Relaxed structures: Co5Pt4

Films of Co5Pt4 were cut with (100) or (110) faces. Each has the bulk's composition, and bare surfaces. Indices refer to the conventional cell of the ordered crystal (I4/mmm). On the cubic axes of the simpler crystal in which Co and Pt aren't told apart, (100) is of the type {110} and (110) is of the type {100}. The in-plane lattice was held at the bulk's, and all atoms relaxed.

The (100) surface of Co5Pt4 (I4/mmm), 7.8 Å film, spin-polarized, relaxed in r2SCAN:
18
Lattice="7.8598 0 0 0 3.795 0 0 0 19.724" pbc="T T F"
Pt 0 0 6.5
Co 2.728 0 6.873
Co 5.131 0 6.873
Pt 1.395 1.897 7.772
Pt 6.465 1.897 7.772
Co 3.93 1.897 7.937
Co 2.645 0 9.22
Co 5.215 0 9.22
Pt 0 0 9.275
Pt 3.93 1.897 10.449
Co 1.285 1.897 10.504
Co 6.574 1.897 10.504
Co 0 0 11.787
Pt 2.535 0 11.952
Pt 5.325 0 11.952
Co 1.202 1.897 12.851
Co 6.658 1.897 12.851
Pt 3.93 1.897 13.224

The (100) surface of Co5Pt4 (I4/mmm), 7.8 Å film, spin-polarized, relaxed in PBEsol:
18
Lattice="7.8152 0 0 0 3.7333 0 0 0 19.724" pbc="T T F"
Pt 0 0 6.561
Co 2.743 0 6.867
Co 5.072 0 6.867
Pt 1.403 1.867 7.828
Pt 6.412 1.867 7.828
Co 3.908 1.867 7.889
Co 2.621 0 9.207
Co 5.195 0 9.207
Pt 0 0 9.308
Pt 3.908 1.867 10.416
Co 1.287 1.867 10.517
Co 6.528 1.867 10.517
Co 0 0 11.835
Pt 2.504 0 11.896
Pt 5.311 0 11.896
Co 1.164 1.867 12.857
Co 6.651 1.867 12.857
Pt 3.908 1.867 13.163

The (110) surface of Co5Pt4 (I4/mmm), 11.1 Å film, spin-polarized, relaxed in r2SCAN:
18
Lattice="3.795 0 0 -1.8975 5.5577 0 0 0 22.0609" pbc="T T F"
Pt 1.897 1.785 6.449
Pt 0 3.773 6.449
Co 0 0 6.579
Co 1.897 0 8.236
Co 0 1.798 8.209
Co 1.897 3.76 8.209
Co 0 0 9.978
Pt 1.897 1.771 10.036
Pt 0 3.786 10.036
Pt 0 1.771 12.025
Pt 1.897 3.786 12.025
Co 1.897 0 12.083
Co 0 0 13.825
Co 1.897 1.798 13.852
Co 0 3.76 13.852
Co 1.897 0 15.482
Pt 0 1.785 15.612
Pt 1.897 3.773 15.612

The (110) surface of Co5Pt4 (I4/mmm), 11.1 Å film, spin-polarized, relaxed in PBEsol:
18
Lattice="3.7333 0 0 -1.8667 5.5262 0 0 0 22.0609" pbc="T T F"
Pt 1.867 1.783 6.509
Pt 0 3.743 6.509
Co 0 0 6.65
Co 0 1.756 8.247
Co 1.867 3.77 8.247
Co 1.867 0 8.252
Pt 1.867 1.767 10.035
Pt 0 3.759 10.035
Co 0 0 10.053
Co 1.867 0 12.007
Pt 0 1.767 12.026
Pt 1.867 3.759 12.026
Co 0 0 13.809
Co 1.867 1.756 13.813
Co 0 3.77 13.813
Co 1.867 0 15.411
Pt 0 1.783 15.552
Pt 1.867 3.743 15.552
